Relaxed structures: LaTiO3

Shear strain was applied to LaTiO3 between [010] and [001]. The strain is the decrease of the right angle between them, in hundredths of a radian. Only the atoms relaxed in the strained cells.

LaTiO3 (Pnma), relaxed in r2SCAN (VASP):
{"group": "Pnma", "cell": {"a": 5.611, "b": 7.892, "c": 5.562}, "sites": [["La", "4c", 0.0399, 0.75, 0.4944], ["O", "4c", 0.0099, 0.25, 0.0641], ["O", "8d", 0.2124, 0.0343, 0.7111], ["Ti", "4a", 0, 0, 0]]}

LaTiO3 (Pnma), +2.25% shear strain between [010] and [001], relaxed in r2SCAN (VASP):
{"group": "P2_1/c", "cell": {"a": 5.562, "b": 5.61, "c": 9.553, "beta": 124.31}, "sites": [["La", "4e", 0.2434, 0.5403, 0.249], ["O", "4e", 0.1764, 0.7118, 0.9649], ["O", "4e", 0.255, 0.2133, 0.9659], ["O", "4e", 0.3138, 0.5101, 0.7491], ["Ti", "2a", 0, 0, 0], ["Ti", "2d", 0.5, 0, 0.5]]}

LaTiO3 (Pnma), +2.25% shear strain between [010] and [001], relaxed in PBEsol (Quantum ESPRESSO):
{"group": "P2_1/c", "cell": {"a": 5.512, "b": 5.581, "c": 9.48, "beta": 124.25}, "sites": [["La", "4e", 0.2432, 0.5409, 0.249], ["O", "4e", 0.1772, 0.7117, 0.966], ["O", "4e", 0.2564, 0.2133, 0.9672], ["O", "4e", 0.3111, 0.5099, 0.7491], ["Ti", "2a", 0, 0, 0], ["Ti", "2d", 0.5, 0, 0.5]]}

LaTiO3 (Pnma), +4.5% shear strain between [010] and [001], relaxed in r2SCAN (VASP):
{"group": "P2_1/c", "cell": {"a": 5.563, "b": 5.61, "c": 9.451, "beta": 123.44}, "sites": [["La", "4e", 0.2425, 0.5395, 0.2478], ["O", "4e", 0.1766, 0.7117, 0.9645], ["O", "4e", 0.2556, 0.2146, 0.9666], ["O", "4e", 0.3127, 0.5107, 0.7481], ["Ti", "2a", 0, 0, 0], ["Ti", "2d", 0.5, 0, 0.5]]}

LaTiO3 (Pnma), +4.5% shear strain between [010] and [001], relaxed in PBEsol (Quantum ESPRESSO):
{"group": "P2_1/c", "cell": {"a": 5.513, "b": 5.581, "c": 9.379, "beta": 123.38}, "sites": [["La", "4e", 0.2425, 0.5399, 0.2479], ["O", "4e", 0.1775, 0.7117, 0.9655], ["O", "4e", 0.2569, 0.2147, 0.968], ["O", "4e", 0.3101, 0.5105, 0.7481], ["Ti", "2a", 0, 0, 0], ["Ti", "2d", 0.5, 0, 0.5]]}

LaTiO3 (Pnma), +6.75% shear strain between [010] and [001], relaxed in r2SCAN (VASP):
{"group": "P2_1/c", "cell": {"a": 5.565, "b": 5.61, "c": 9.349, "beta": 122.57}, "sites": [["La", "4e", 0.2418, 0.5381, 0.2468], ["O", "4e", 0.1772, 0.712, 0.9641], ["O", "4e", 0.2557, 0.2164, 0.9672], ["O", "4e", 0.3118, 0.5116, 0.7471], ["Ti", "2a", 0, 0, 0], ["Ti", "2d", 0.5, 0, 0.5]]}

LaTiO3 (Pnma), +6.75% shear strain between [010] and [001], relaxed in PBEsol (Quantum ESPRESSO):
{"group": "P2_1/c", "cell": {"a": 5.515, "b": 5.581, "c": 9.278, "beta": 122.51}, "sites": [["La", "4e", 0.2418, 0.5386, 0.2469], ["O", "4e", 0.178, 0.7119, 0.9651], ["O", "4e", 0.2572, 0.2164, 0.9688], ["O", "4e", 0.3089, 0.5114, 0.7472], ["Ti", "2a", 0, 0, 0], ["Ti", "2d", 0.5, 0, 0.5]]}
